Computed properties of Sc2Ti2GaGe (P4/nmm)

This crystal was built from ScTiSi (P4/nmm) by replacing Si by Ge, then making a 2 + 2 superlattice of Ge and Ga (001) planes (on the ordered crystal's own axes).

Structure relaxed by r2SCAN in the program VASP. Also run on that structure: WC (Quantum ESPRESSO) and optPBE-vdW (VASP). Relaxed separately: PBEsol (VASP).

Computing times, on virtual CPUs of a shared Intel Xeon server
Method | k-points | One run
r2SCAN (VASP) | 8×8×2 | not given
PBEsol (VASP) | 8×8×2 | not given
WC (Quantum ESPRESSO) | 8×8×2 | 8.2 min on 12 CPUs
optPBE-vdW (VASP) | 8×8×2 | not given
PBEsol+DMFT (w2dynamics) | 10×10×2 | not given
One run is the wall time to compute the 12-atom cell from scratch, at fixed geometry with those k-points, plus any analysis of its bands, orbitals and charges, which differs between methods. DMFT's k-points and times are for primitive cells, which can have fewer atoms, and one run covers its bands and all the iterations of its loop.

Optical values are for the mean permittivity over polarisations, from direct transitions, broadened by 0.1 eV or more, and lack excitons, local fields and phonons. They have a k-mesh of their own (12×12×4), which can leave them a few per cent off. Free electrons have Gaussian fillings of 0.2 eV here, and an assumed damping of 0.1 eV. In tests on known metals, the reflectance of orange or red light was typically 5 points off, but up to 30 in coloured ones such as copper and gold. In tests on known crystals, the index and extinction at 193 nm were typically 0.1 off, and at times 0.6. optPBE-vdW is a nonlocal van der Waals functional whose exchange was fitted to molecular dimers. The density of states is a broadened average over interpolated bands, and can be 20% or more from the value at the Fermi level itself.

Tetragonal, P4/nmm (No. 129, origin choice 1), with a = 3.919 Å, c = 14.690 Å
Ga 2c (1/2, 0, 0.3682)
Ge 2c (0, 1/2, 0.1299)
Sc 2c (1/2, 0, 0.1711), 2c (0, 1/2, 0.3283)
Ti 2a (0, 0, 0), 2b (0, 0, 1/2)

Property | r2SCAN | PBEsol | WC | optPBE-vdW
Formation energy (eV/atom) | −0.649 | −0.613 | n/a | n/a
Volume per atom (Å³) | 18.80 | 18.22 | n/a | n/a
Reflectance at 589 nm (%) | 50.9 | 52.5 | n/a | 52.7
Refractive index at 589 nm | 3.05 | 3.15 | n/a | 3.17
Extinction coefficient at 193 nm | 2.18 | 2.41 | n/a | 2.59
Density of states within 0.4 eV of E_F (states/eV per atom) | 0.86 | 1.00 | 1.02 | 1.02

It has no band gap in r2SCAN, and the states at the Fermi level are mainly Ti d and Sc d. Dynamical mean-field theory (PBEsol+DMFT in w2dynamics; U = 3.7 eV and J = 0.57 eV on Ti d) describes the paramagnet at 600 K. Such results depend on U and J. The paramagnet is a Fermi liquid. It has a mass enhancement of 1.2 and no large unscreened d moment.